Computed properties of SrZnB2O5 (C2)

The starting structure is a calculated one, made by putting other elements into a structure from the Materials Project or the Crystallography Open Database and relaxing it with the learned potential PET-OMat.

r2SCAN: meta-GGA DFT (our DFT code), gave the structure
G0W0@r2SCAN: many-body GW (VASP), at the r2SCAN geometry
PBEsol: plane-wave DFT (our DFT code), relaxed for itself

Computing times, on virtual CPUs of a shared Intel Xeon server
Method | k-points | One run
r2SCAN (our DFT code) | 5×5×7 | 1.9 min on 1 CPU
PBEsol (our DFT code) | 5×5×7 | 74 s on 1 CPU
r2SCAN+D4 (our DFT code) | 5×5×7 | 49 s on 1 CPU
MVS (VASP) | 5×5×7 | not given
HSE06 (our DFT code) | 3×3×4 | 50 s on 1 CPU
DD-PBE0 (our DFT code) | 3×3×4 | 68 s on 1 CPU
G0W0@r2SCAN (VASP) | 3×3×5 | not given
evGW@r2SCAN (VASP) | 2×2×4 | not given
RPA@r2SCAN (VASP) | n/a | not given
G0W0+BSE (VASP) | 5×5×7 | not given
One run is the wall time to compute the 9-atom cell from scratch, at fixed geometry with those k-points, plus any analysis of its bands, orbitals and charges, which differs between methods. One run of DD-PBE0 (our DFT code) leaves out the run for its permittivity. The time of a method with +BSE in its name includes its semilocal bands and screening, but not the run whose gap it borrows. The RPA's time for a cell covers about twenty starts of its program, on the primitive cell and several k-meshes, which count as one run.

The G0W0@r2SCAN gap is rough, as its basis and k-mesh aren't fully converged.

The crystal is monoclinic (C2). Its primitive cell in extended XYZ format, in Å:
9
Lattice="3.1064 -4.5316 0.0104 3.1064 4.5316 0.0104 -0.5474 0 3.7765" pbc="T T T"
B 4.015 1.884 1.413
B 1.65 1.884 2.385
O 2.833 2.491 1.899
O 3.898 -1.854 3.082
O 1.767 -1.854 0.716
O 4.279 0.566 1.616
O 1.387 0.566 2.182
Zn 2.833 -0.734 1.899
Sr 3.106 -4.502 0.01

Property | r2SCAN | G0W0@r2SCAN | PBEsol
Band gap (eV) | 4.26 | 6.33 | 3.64
Formation energy (eV/atom) | −2.614 | n/a | −2.455
Volume per atom (Å³) | 11.82 | n/a | 11.74
Mean static permittivity | 7.9 | n/a | 8.5
Bulk modulus (GPa) | n/a | n/a | 64

In r2SCAN the gap is indirect; the valence edge is mainly O p; the conduction edge is mainly Sr s, O s and Zn s. evGW@r2SCAN tends to overestimate gaps. The self-consistent evGW@r2SCAN in the program VASP gives a band gap of 7.26 eV. Excitons were added by the Bethe-Salpeter equation (G0W0+BSE, in VASP), on r2SCAN bands moved rigidly to the gap of G0W0@r2SCAN. In tests, such excitons' binding energies lay 10 to 90% above those of published calculations. The ions are held still. In a polar crystal their screening weakens the real binding, at times severalfold if it is well under 1 eV. The equation's k-mesh and limited bands can put its refractive index 5% off, or 10% near the absorption edge. Too narrow a borrowed gap puts the excitons too low by as much, and an index too high. In G0W0+BSE, the lowest direct exciton's binding energy is 0.93 eV, the lowest bright exciton's energy is 5.87 eV and the mean refractive index at 589 nm is 1.71. The binding energy counts from the smallest direct gap, and that exciton is bright. The cohesive energies that follow leave out zero-point motion and spin-orbit coupling. Auxiliary-field quantum Monte Carlo (AFQMC, in our DFT code with VASP) gives a cohesive energy of 5.85 ± 0.09 eV/atom at the r2SCAN geometry, while PBEsol gives 6.18, r2SCAN gives 5.90, Hartree-Fock gives 4.20 and the RPA on Hartree-Fock's orbitals gives 5.56.

At 0 K, r2SCAN finds no imaginary vibration at the zone centre. The RPA's numerical error is about 5 meV per atom in a crystal with a clear gap and 15 in one without, or at times three times that, so it doesn't resolve smaller differences. In RPA@r2SCAN (VASP), at the r2SCAN geometry, this crystal's formation energy from the elements is −2.665 eV/atom.